Mn2PI (P-6m2)

This crystal was derived from Fe2PI (P-6m2; itself made from FeTe by substitution) by replacing Fe by Mn.

Method
VASP relaxed the cell in PBE, with PBE PAW potentials (P, Mn_pv, I), a 500 eV cutoff, Gaussian smearing of 0.1 eV. A copy was also relaxed with the machine-learned potential PET-OMat-S.

Computing times, on virtual CPUs of a shared server
Method | k-points | One run
PBE (VASP) | 12×12×6 | 3 min on 1 CPU
PET-OMat-S | n/a | under 1 s on 1 CPU
One run is the wall time to compute the 4-atom cell from scratch, at fixed geometry with those k-points, plus any analysis of its bands, orbitals and charges, which differs between methods.

A machine-learned potential finds that this structure, once disturbed, distorts and gains at least 146 meV per atom. The density of states is a broadened average over interpolated bands, and can be 20% or more from the value at the Fermi level itself. The formation energy's elemental references include the I2 molecule, antiferromagnetic fcc Mn and orthorhombic P. The Fermi velocity is from interpolated bands, which at times puts it 10 to 20% too low. Bulk Mn2PI was computed with parallel spins. At its relaxed geometry under PBE, the lower of two antiparallel starts ends about 140 meV per magnetic atom lower, so the moment, gap and stability given are not the ground state's.

Structure
data_Mn2PI
_symmetry_space_group_name_H-M 'P-6m2'
_symmetry_Int_Tables_number 187
_cell_length_a 3.705
_cell_length_b 3.705
_cell_length_c 6.739
_cell_angle_alpha 90
_cell_angle_beta 90
_cell_angle_gamma 120
loop_
_atom_site_label
_atom_site_fract_x
_atom_site_fract_y
_atom_site_fract_z
P1 0.6667 0.3333 0.5
Mn1 0 0 0.3121
I1 0.3333 0.6667 0

Stability
At 0 K, PET-OMat-S finds it unstable, with imaginary vibration in a supercell of 32 atoms (down to 46i cm⁻¹).

Properties
Property | PBE | PET-OMat-S
Formation energy (eV/atom) | −0.045 | −0.066
Spin moment per atom (μB) | 1.92 | n/a
Volume per atom (Å³) | 20.03 | 19.29
Bulk modulus (GPa) | n/a | 19
Density of states at E_F (states/eV per atom) | 0.74 | n/a
Mean Fermi velocity (10⁵ m/s) | 2.8 | n/a

It has no band gap in PBE, and the states at the Fermi level are mainly Mn d.